InGaAl3As5 (Imm2)

The starting structure is that of AlAs (F-43m), with 1/5 of the Al replaced by In and 1/5 of the Al replaced by Ga in one ordered arrangement.

Method
We optimised the atoms and lattice with plane-wave PBEsol in Quantum ESPRESSO, keeping the symmetry. We then ran PBE+D3(BJ) (VASP) on the result. For comparison we relaxed it with the machine-learned potential PET-OMAD-S.

Computing times, on virtual CPUs of a shared server
Method | k-points | One run
PBEsol (Quantum ESPRESSO) | 6×6×6 | 3.8 min on 8 CPUs
PBE+D3(BJ) (VASP) | 6×6×6 | not given
PET-OMAD-S | n/a | under 1 s on 1 CPU
One run is the wall time to compute the 10-atom cell from scratch, at fixed geometry with those k-points, plus any analysis of its bands, orbitals and charges, which differs between methods.

Properties
Property | Method and value
Band gap (eV) | PBEsol gives 0.88, PBE+D3(BJ) gives 0.97
Formation energy (eV/atom) | PBEsol gives −0.351, PET-OMAD-S gives −0.350
Volume per atom (Å³) | PBEsol gives 23.85, PET-OMAD-S gives 23.87
Bulk modulus (GPa) | PET-OMAD-S gives 64
Harmonic-mean electron mass (m_e) | PBEsol gives 0.071

In PBEsol the gap is direct; the valence edge is mainly As p.

Stability
At 0 K, PBEsol in the program VASP finds no imaginary vibration at the zone centre.

Structure
The crystal is orthorhombic (Imm2). Its primitive cell in JSON:
{"lattice_angstrom": [[0.0, -4.0698, 0.0], [-4.0735, 0.0, 0.0], [2.0367, -2.0349, -14.3872]], "species": ["Al", "Al", "Al", "Ga", "As", "As", "As", "As", "As", "In"], "fractional": [[0.9986, 0.0014, 0.0028], [0.4014, 0.5986, 0.1972], [0.8042, 0.1958, 0.3917], [0.5957, 0.4043, 0.8085], [0.9501, 0.5499, 0.0999], [0.3528, 0.1472, 0.2943], [0.7564, 0.7436, 0.4873], [0.1438, 0.3562, 0.7124], [0.5471, 0.9529, 0.9059], [0.2, 0.8, 0.6001]]}